Computed properties of Rh2Cu3Ni3 (Pmmm)

This crystal was built from RhNi3 (I4/mmm) by making a 1 + 1 superlattice of Ni and Cu (100) planes.

Method
Structure relaxed by PBEsol in the program VASP. Also run on that structure: r2SCAN (VASP) and MS0 (VASP). Relaxed separately: the machine-learned potential PET-OMat-S.

Computing times, on virtual CPUs of a shared Intel Xeon server
Method | k-points | One run
PBEsol (VASP) | 10×10×5 | not given
r2SCAN (VASP) | 10×10×5 | not given
MS0 (VASP) | 10×10×5 | not given
PET-OMat-S | n/a | under 1 s on 1 CPU
PBEsol+DMFT (w2dynamics) | 10×10×6 | 9.1 min on 16 CPUs
One run is the wall time to compute the 8-atom cell from scratch, at fixed geometry with those k-points, plus any analysis of its bands, orbitals and charges, which differs between methods. DMFT's k-points and times are for primitive cells, which can have fewer atoms, and one run covers its bands and all the iterations of its loop.

MS0 is the first meta-GGA “made simple”. The density of states is a broadened average over interpolated bands, and can be 20% or more from the value at the Fermi level itself. The spins were started parallel, and another order may lie lower.

Properties
Property | Method and value
Formation energy (eV/atom) | PBEsol gives 0.076, PET-OMat-S gives 0.070
Spin moment per atom (μB) | PBEsol gives 0.04, r2SCAN gives 0.37, MS0 gives 0.40
Volume per atom (Å³) | PBEsol gives 11.60, PET-OMat-S gives 12.08
Bulk modulus (GPa) | PET-OMat-S gives 181
Density of states within 0.4 eV of E_F (states/eV per atom) | PBEsol gives 1.42, r2SCAN gives 1.11, MS0 gives 0.97

It has no band gap in PBEsol, and the states at the Fermi level are mainly Ni d and Rh d. With 13×13×7 k-points in place of 10×10×5, PBEsol gives a spin moment per atom of 0.08 μB. Dynamical mean-field theory (PBEsol+DMFT in w2dynamics; U = 8.5 eV and J = 0.93 eV on Ni d; U = 4.5 eV and J = 0.67 eV on Rh d) describes the paramagnet at 600 K. Such results depend on U and J. The paramagnet is a Fermi liquid. It has a mass enhancement of 1.7 and no large unscreened d moment.

Stability
At 0 K, PET-OMat-S finds no imaginary vibration in a supercell of 32 atoms. In PBEsol it is unstable against its elements.

Structure
{"space_group": "Pmmm (No. 47)", "abc_angstrom": [3.599, 3.612, 7.135], "angles": [90, 90, 90], "sites": [["Cu", "1a", 0, 0, 0], ["Ni", "1h", 0.5, 0.5, 0.5], ["Cu", "2s", 0.5, 0, 0.2509], ["Ni", "2r", 0, 0.5, 0.2544], ["Rh", "1c", 0, 0, 0.5], ["Rh", "1f", 0.5, 0.5, 0]]}